Magnetic moments of GdHfMn4 (P63/mmc)

The starting structure is that of HfMn2 (P63/mmc), with the Hf on one of its sites replaced by Gd.

Method
VASP relaxed the atoms and the lattice in PBE+U, with PBE PAW potentials (Mn_pv, Gd, Hf_pv), a 520 eV cutoff, Gaussian smearing of 0.1 eV, U = 6 eV on Gd f and 6×6×2 k-points along the computed cell's own vectors. The spins are collinear and spin–orbit coupling is left out, so no moment has an orbital part. An atom's moment is the part within a sphere round it, so the atoms' moments needn't add up to the cell's. In a test, such moments on V to Ni lay typically 0.2 to 0.4 μB from measured ordered moments. In a test, a search of spin orders like the one below ended with antiparallel spins for three in four known antiferromagnets, and with parallel ones for seven in eight ferromagnets.

Computing times, on virtual CPUs of a shared Intel Xeon server
Method | k-points | Work | Runs | Total CPU time
PBE+U (VASP) | 6×6×2 | 1 cell of 24 atoms, relaxed | 6 | 40 h
A total includes any relaxation, mostly from another method's geometry, and further runs for band edges, spin states, other properties or references, whose cells and meshes can differ.

The PBE+U formation energy is against the pure elements, each relaxed by the same method, and has no fitted corrections. In a test on known compounds, such values lay typically 0.05 eV per atom from measured enthalpies, and over 0.18 in one case of ten. It doesn't show whether the crystal is stable against other compounds.

Structure
The crystal is hexagonal, P63/mmc (No. 194), with a = 5.232 Å, c = 15.854 Å. These and the sites are of the conventional cell, and the computed one has 24 atoms.

Element | Site | Position | Spin moment in PBE+U (μB)
Mn | 4f | 1/3, 2/3, 0.1239 | 1.76
Mn | 6g | 0, 1/2, 0 | −2.12
Mn | 6h | 0.1685, 0.3370, 1/4 | −1.92
Gd | 4e | 0, 0, 0.0956 | 7.03
Hf | 4f | 2/3, 1/3, 0.1564 | 0.32

Results
Net spin moment of the 24-atom cell: PBE+U gives 14.10 μB
Formation energy: PBE+U gives 0.013 eV/atom
Volume: PBE+U gives 15.66 Å³ per atom

In PBE+U the state given has antiparallel spins that don't cancel, and no gap or one of under 0.1 eV. Its spins started with sizes of 4 μB on Mn and 7 μB on Gd. The crystal was first relaxed from a start with the spin of Gd opposed to those of the 3d metals, and one other pattern of signs was then tried at that geometry. The first state is the one given. The other had antiparallel spins that don't cancel, with a net moment of 42.01 μB for this cell, and lay 34 meV per atom of Gd or Mn above it. An order that wasn't tried may lie lower. The relaxation kept the symmetry of the atoms and their starting spins. Any distortions of under 0.02 Å were then averaged out.